Trigonal Mg3Hg5S7Se from first principles

This crystal was derived from Mg3Zn5S7Se (P3m1; itself made from ZnS by substitution) by replacing Zn by Hg.

We optimised the atoms and lattice with plane-wave PBEsol in GPAW, keeping the symmetry. We then ran the hybrid HSE06@PBE (GPAW) on the result. For comparison we relaxed it with the machine-learned potential MACE-MPA-0.

Computing times, on virtual CPUs of a shared server
Method | k-points | One run
PBEsol (GPAW) | 7×7×1 | 3.9 min on 8 CPUs
LAK (VASP) | 7×7×1 | not given
HSE06@PBE (GPAW) | 4×4×1 | 3.3 min on 6 CPUs
MACE-MPA-0 | n/a | under 1 s on 1 CPU
One run is the wall time to compute the 16-atom cell from scratch, at fixed geometry with those k-points, plus any analysis of its bands, orbitals and charges, which differs between methods.

Spin-orbit coupling is left out of the properties listed below, though the crystal holds Hg. The formation energy's elemental references include the S8 molecule.

The crystal is trigonal, P3m1 (No. 156), with a = 4.144 Å, c = 26.719 Å. Its sites are Mg 1c (2/3, 1/3, 0.1300), 1b (1/3, 2/3, 0.2465), 1b (1/3, 2/3, 0.7462); S 1a (0, 0, 0.4657), 1c (2/3, 1/3, 0.2214), 1b (1/3, 2/3, 0.3382), 1b (1/3, 2/3, 0.1049), 1c (2/3, 1/3, 0.7222), 1b (1/3, 2/3, 0.8383), 1b (1/3, 2/3, 0.5935); Hg 1a (0, 0, 0.3700), 1b (1/3, 2/3, 0.0097), 1a (0, 0, 0.8699), 1c (2/3, 1/3, 0.6263), 1b (1/3, 2/3, 0.4977); Se 1a (0, 0, 0.9695). Mg has 4 S at 2.44 to 2.48 Å.

At 0 K, MACE-MPA-0 finds no imaginary vibration in a supercell of 64 atoms.

Band gap (eV): PBEsol gives 0.08, HSE06@PBE gives 0.82
Formation energy (eV/atom): PBEsol gives −0.662, MACE-MPA-0 gives −0.615
Volume per atom (Å³): PBEsol gives 24.84, MACE-MPA-0 gives 26.03
Bulk modulus (GPa): MACE-MPA-0 gives 49

The PBEsol gap is so narrow that the bands may be crossed or inverted.